Relaxed structures: SiGe3

A uniaxial stress strained SiGe3 along [1-100]. Positive strain is tensile. The atoms and the rest of the lattice relaxed, so that the only stress is the imposed one.

SiGe3 (P-6m2), -1% uniaxial strain along [1-100], relaxed in PBEsol (GPAW):
{"group": "Amm2", "cell": {"a": 13.037, "b": 3.977, "c": 6.801}, "sites": [["Ge", "4c", 0.0947, 0, 0.3349], ["Ge", "4c", 0.1598, 0, 0], ["Ge", "4c", 0.348, 0, 0.9999], ["Si", "4c", 0.4091, 0, 0.6651]]}

SiGe3 (P-6m2), +1% uniaxial strain along [1-100], relaxed in PBEsol (GPAW):
{"group": "Amm2", "cell": {"a": 13.0, "b": 3.956, "c": 6.939}, "sites": [["Ge", "4c", 0.0951, 0, 0.6679], ["Ge", "4c", 0.1594, 0, 0], ["Ge", "4c", 0.3483, 0, 0], ["Si", "4c", 0.4087, 0, 0.3321]]}

SiGe3 (P-6m2), +2% uniaxial strain along [1-100], relaxed in PBEsol (GPAW):
{"group": "Amm2", "cell": {"a": 12.985, "b": 3.944, "c": 7.008}, "sites": [["Ge", "4c", 0.0953, 0, 0.6693], ["Ge", "4c", 0.1593, 0, 0.9999], ["Ge", "4c", 0.3486, 0, 0], ["Si", "4c", 0.4086, 0, 0.3309]]}

SiGe3 (P-6m2), +2% uniaxial strain along [1-100], other dimensions held, relaxed in PBEsol (GPAW):
{"group": "Amm2", "cell": {"a": 13.012, "b": 3.967, "c": 7.008}, "sites": [["Ge", "4c", 0.0954, 0, 0.6686], ["Ge", "4c", 0.1592, 0, 0.9999], ["Ge", "4c", 0.3485, 0, 0], ["Si", "4c", 0.4086, 0, 0.3315]]}
